Relaxed structures: GeSb4Te7

In GeSb4Te7, one Sb atom in 12 (site 2 of 2) was replaced by B or Ca. All runs used one cell of 36 atoms, in which the atoms and the lattice relaxed.

GeSb4Te7 (P-3m1), relaxed in LDA (SIESTA):
{"group": "P-3m1", "cell": {"a": 4.269, "c": 23.095}, "sites": [["Ge", "1a", 0, 0, 0], ["Sb", "2d", "1/3", "2/3", 0.5847], ["Sb", "2d", "1/3", "2/3", 0.8426], ["Te", "1b", 0, 0, 0.5], ["Te", "2c", 0, 0, 0.2317], ["Te", "2d", "1/3", "2/3", 0.0718], ["Te", "2d", "1/3", "2/3", 0.3408]]}

B substituting for Sb (site 2 of 2) in GeSb4Te7 (P-3m1), 1 in 12, relaxed in r2SCAN+rVV10 (VASP):
{"group": "P31m", "cell": {"a": 7.353, "c": 24.276}, "sites": [["B", "1a", 0, 0, 0.3673], ["Ge", "3c", 0, 0.3324, 0.0002], ["Sb", "1a", 0, 0, 0.1531], ["Sb", "2b", "1/3", "2/3", 0.1527], ["Sb", "2b", "1/3", "2/3", 0.4273], ["Sb", "3c", 0, 0.6615, 0.5833], ["Sb", "3c", 0, 0.666, 0.8477], ["Te", "1a", 0, 0, 0.6541], ["Te", "1a", 0, 0, 0.9305], ["Te", "2b", "1/3", "2/3", 0.6542], ["Te", "2b", "1/3", "2/3", 0.9303], ["Te", "3c", 0, 0.3301, 0.501], ["Te", "3c", 0, 0.3333, 0.7768], ["Te", "3c", 0, 0.3372, 0.2231], ["Te", "3c", 0, 0.6684, 0.0692], ["Te", "3c", 0, 0.7052, 0.3542]]}

B substituting for Sb (site 2 of 2) in GeSb4Te7 (P-3m1), 1 in 12, relaxed in rev-vdW-DF2 (VASP):
{"group": "P31m", "cell": {"a": 7.391, "c": 23.933}, "sites": [["B", "1a", 0, 0, 0.3668], ["Ge", "3c", 0, 0.3336, 0.9998], ["Sb", "1a", 0, 0, 0.1565], ["Sb", "2b", "1/3", "2/3", 0.155], ["Sb", "2b", "1/3", "2/3", 0.4266], ["Sb", "3c", 0, 0.66, 0.5851], ["Sb", "3c", 0, 0.6666, 0.8442], ["Te", "1a", 0, 0, 0.6572], ["Te", "1a", 0, 0, 0.9283], ["Te", "2b", "1/3", "2/3", 0.6582], ["Te", "2b", "1/3", "2/3", 0.9284], ["Te", "3c", 0, 0.327, 0.5012], ["Te", "3c", 0, 0.3327, 0.7714], ["Te", "3c", 0, 0.3388, 0.2275], ["Te", "3c", 0, 0.6691, 0.0703], ["Te", "3c", 0, 0.7055, 0.3522]]}

B substituting for Sb (site 2 of 2) in GeSb4Te7 (P-3m1), 1 in 12, relaxed in LDA (SIESTA):
{"group": "P31m", "cell": {"a": 7.327, "c": 23.367}, "sites": [["B", "1a", 0, 0, 0.3674], ["Ge", "3c", 0, 0.3328, 0.9999], ["Sb", "1a", 0, 0, 0.1581], ["Sb", "2b", "1/3", "2/3", 0.1565], ["Sb", "2b", "1/3", "2/3", 0.4252], ["Sb", "3c", 0, 0.6596, 0.5854], ["Sb", "3c", 0, 0.666, 0.8427], ["Te", "1a", 0, 0, 0.6591], ["Te", "1a", 0, 0, 0.9278], ["Te", "2b", "1/3", "2/3", 0.6603], ["Te", "2b", "1/3", "2/3", 0.9279], ["Te", "3c", 0, 0.3255, 0.501], ["Te", "3c", 0, 0.3322, 0.7683], ["Te", "3c", 0, 0.3401, 0.2306], ["Te", "3c", 0, 0.6695, 0.071], ["Te", "3c", 0, 0.7046, 0.3503]]}

Ca substituting for Sb (site 2 of 2) in GeSb4Te7 (P-3m1), 1 in 12, relaxed in r2SCAN+rVV10 (VASP):
{"group": "P31m", "cell": {"a": 7.402, "c": 24.063}, "sites": [["Ca", "1a", 0, 0, 0.5788], ["Ge", "3c", 0, 0.667, 0.0007], ["Sb", "1a", 0, 0, 0.8481], ["Sb", "2b", "1/3", "2/3", 0.5852], ["Sb", "2b", "1/3", "2/3", 0.847], ["Sb", "3c", 0, 0.3314, 0.416], ["Sb", "3c", 0, 0.3334, 0.1543], ["Te", "1a", 0, 0, 0.0705], ["Te", "1a", 0, 0, 0.3446], ["Te", "2b", "1/3", "2/3", 0.0704], ["Te", "2b", "1/3", "2/3", 0.3442], ["Te", "3c", 0, 0.3347, 0.9315], ["Te", "3c", 0, 0.3491, 0.6537], ["Te", "3c", 0, 0.6663, 0.2253], ["Te", "3c", 0, 0.6678, 0.4966], ["Te", "3c", 0, 0.6714, 0.7766]]}

Ca substituting for Sb (site 2 of 2) in GeSb4Te7 (P-3m1), 1 in 12, relaxed in rev-vdW-DF2 (VASP):
{"group": "P31m", "cell": {"a": 7.439, "c": 23.763}, "sites": [["Ca", "1a", 0, 0, 0.5791], ["Ge", "3c", 0, 0.6676, 0.0004], ["Sb", "1a", 0, 0, 0.845], ["Sb", "2b", "1/3", "2/3", 0.587], ["Sb", "2b", "1/3", "2/3", 0.8438], ["Sb", "3c", 0, 0.3311, 0.4152], ["Sb", "3c", 0, 0.3335, 0.1568], ["Te", "1a", 0, 0, 0.0718], ["Te", "1a", 0, 0, 0.342], ["Te", "2b", "1/3", "2/3", 0.0716], ["Te", "2b", "1/3", "2/3", 0.3418], ["Te", "3c", 0, 0.3347, 0.9299], ["Te", "3c", 0, 0.3421, 0.6568], ["Te", "3c", 0, 0.6663, 0.2294], ["Te", "3c", 0, 0.6664, 0.4976], ["Te", "3c", 0, 0.6717, 0.7718]]}

Ca substituting for Sb (site 2 of 2) in GeSb4Te7 (P-3m1), 1 in 12, relaxed in LDA (SIESTA):
{"group": "P31m", "cell": {"a": 7.37, "c": 23.227}, "sites": [["Ca", "1a", 0, 0, 0.42], ["Ge", "3c", 0, 0.3324, 0.0001], ["Sb", "1a", 0, 0, 0.157], ["Sb", "2b", "1/3", "2/3", 0.158], ["Sb", "2b", "1/3", "2/3", 0.4121], ["Sb", "3c", 0, 0.6666, 0.8424], ["Sb", "3c", 0, 0.669, 0.5849], ["Te", "1a", 0, 0, 0.6594], ["Te", "1a", 0, 0, 0.9279], ["Te", "2b", "1/3", "2/3", 0.6594], ["Te", "2b", "1/3", "2/3", 0.9281], ["Te", "3c", 0, 0.3286, 0.2315], ["Te", "3c", 0, 0.3337, 0.7681], ["Te", "3c", 0, 0.3344, 0.5012], ["Te", "3c", 0, 0.6624, 0.3411], ["Te", "3c", 0, 0.6657, 0.0709]]}
